Relaxed structures: Mg2ZnO3

Films of Mg2ZnO3 with (100) faces were cut to different thicknesses. Each has the bulk's composition, and bare surfaces. Indices refer to the conventional cell of the ordered crystal (Cmc21). On the hexagonal axes of the simpler crystal in which Mg and Zn aren't told apart, (100) is of the type {11-20}. The in-plane lattice was held at the bulk's, and all atoms relaxed.

The (100) surface of Mg2ZnO3 (Cmc21), 4.9 Å film, relaxed in HSE06 (VASP):
12
Lattice="5.6558 0 0 0 5.1451 0 0 0 16.2846" pbc="T T F"
O 3.755 0.627 6.507
O 1.901 3.2 6.507
Mg 3.668 2.515 6.636
Mg 1.988 5.087 6.636
Zn 4.703 0.045 8.142
O 0.955 0.602 8.142
Zn 0.953 2.617 8.142
O 4.701 3.174 8.142
Mg 3.668 2.515 9.649
Mg 1.988 5.087 9.649
O 3.755 0.627 9.777
O 1.901 3.2 9.777

The (100) surface of Mg2ZnO3 (Cmc21), 4.9 Å film, relaxed in PBEsol (VASP):
12
Lattice="5.6514 0 0 0 5.1415 0 0 0 16.2846" pbc="T T F"
O 3.759 0.616 6.497
O 1.893 3.187 6.497
Mg 3.678 2.516 6.635
Mg 1.974 5.087 6.635
Zn 4.684 0.05 8.142
O 0.935 0.611 8.142
Zn 0.968 2.62 8.142
O 4.717 3.182 8.142
Mg 3.678 2.516 9.65
Mg 1.974 5.087 9.65
O 3.759 0.616 9.787
O 1.893 3.187 9.787

The (100) surface of Mg2ZnO3 (Cmc21), 4.9 Å film, relaxed in r2SCAN (VASP):
12
Lattice="5.6431 0 0 0 5.1325 0 0 0 16.2846" pbc="T T F"
O 3.749 0.621 6.506
O 1.894 3.187 6.506
Mg 3.671 2.514 6.629
Mg 1.973 5.08 6.629
Zn 4.685 0.044 8.142
O 0.946 0.6 8.142
Zn 0.959 2.61 8.142
O 4.697 3.167 8.142
Mg 3.671 2.514 9.655
Mg 1.973 5.08 9.655
O 3.749 0.621 9.779
O 1.894 3.187 9.779

The (100) surface of Mg2ZnO3 (Cmc21), 14.7 Å film, relaxed in HSE06 (VASP):
36
Lattice="5.6558 0 0 0 5.1451 0 0 0 26.0795" pbc="T T F"
O 3.753 0.612 6.501
O 1.903 3.184 6.501
Mg 3.661 2.493 6.652
Mg 1.995 5.066 6.652
Zn 4.709 0.022 8.099
O 0.954 0.588 8.133
Zn 0.947 2.595 8.099
O 4.702 3.16 8.133
Mg 1.88 0.011 9.781
O 3.761 0.601 9.783
Mg 3.776 2.583 9.781
O 1.895 3.174 9.783
Mg 4.707 0.012 11.405
O 0.929 0.605 11.392
Mg 0.949 2.585 11.405
O 4.727 3.178 11.392
Zn 1.879 0.021 13.04
O 3.781 0.59 13.04
Zn 3.777 2.594 13.04
O 1.875 3.163 13.04
Mg 4.707 0.012 14.675
O 0.929 0.605 14.687
Mg 0.949 2.585 14.675
O 4.727 3.178 14.687
Mg 1.88 0.011 16.299
O 3.761 0.601 16.297
Mg 3.776 2.583 16.299
O 1.895 3.174 16.297
O 0.954 0.588 17.946
O 4.702 3.16 17.946
Zn 4.709 0.022 17.981
Zn 0.947 2.595 17.981
Mg 3.661 2.493 19.427
Mg 1.995 5.066 19.427
O 3.753 0.612 19.579
O 1.903 3.184 19.579

The (100) surface of Mg2ZnO3 (Cmc21), 14.7 Å film, relaxed in PBEsol (VASP):
36
Lattice="5.6514 0 0 0 5.1415 0 0 0 26.0795" pbc="T T F"
O 3.758 0.6 6.492
O 1.894 3.17 6.492
Mg 3.669 2.493 6.652
Mg 1.982 5.064 6.652
Zn 4.697 0.025 8.099
O 0.938 0.596 8.135
Zn 0.954 2.595 8.099
O 4.713 3.167 8.135
Mg 1.872 0.012 9.777
O 3.758 0.597 9.777
Mg 3.779 2.582 9.777
O 1.893 3.168 9.777
Mg 4.698 0.013 11.409
O 0.929 0.601 11.399
Mg 0.953 2.584 11.409
O 4.723 3.172 11.399
Zn 1.876 0.023 13.04
O 3.766 0.599 13.04
Zn 3.775 2.594 13.04
O 1.885 3.17 13.04
Mg 4.698 0.013 14.671
O 0.929 0.601 14.68
Mg 0.953 2.584 14.671
O 4.723 3.172 14.68
Mg 1.872 0.012 16.303
O 3.758 0.597 16.302
Mg 3.779 2.582 16.303
O 1.893 3.168 16.302
O 0.938 0.596 17.945
O 4.713 3.167 17.945
Zn 4.697 0.025 17.981
Zn 0.954 2.595 17.981
Mg 3.669 2.493 19.427
Mg 1.982 5.064 19.427
O 3.758 0.6 19.588
O 1.894 3.17 19.588

The (100) surface of Mg2ZnO3 (Cmc21), 14.7 Å film, relaxed in r2SCAN (VASP):
36
Lattice="5.6431 0 0 0 5.1325 0 0 0 26.0795" pbc="T T F"
O 3.749 0.604 6.502
O 1.894 3.17 6.502
Mg 3.662 2.491 6.648
Mg 1.981 5.057 6.648
Zn 4.698 0.025 8.104
O 0.95 0.587 8.137
Zn 0.945 2.591 8.104
O 4.693 3.154 8.137
Mg 1.875 0.011 9.781
O 3.754 0.598 9.784
Mg 3.769 2.577 9.781
O 1.889 3.164 9.784
Mg 4.696 0.013 11.407
O 0.928 0.602 11.395
Mg 0.947 2.579 11.407
O 4.715 3.168 11.395
Zn 1.876 0.023 13.04
O 3.772 0.59 13.04
Zn 3.767 2.589 13.04
O 1.871 3.157 13.04
Mg 4.696 0.013 14.672
O 0.928 0.602 14.685
Mg 0.947 2.579 14.672
O 4.715 3.168 14.685
Mg 1.875 0.011 16.298
O 3.754 0.598 16.296
Mg 3.769 2.577 16.298
O 1.889 3.164 16.296
O 0.95 0.587 17.942
O 4.693 3.154 17.942
Zn 4.698 0.025 17.976
Zn 0.945 2.591 17.976
Mg 3.662 2.491 19.432
Mg 1.981 5.057 19.432
O 3.749 0.604 19.578
O 1.894 3.17 19.578
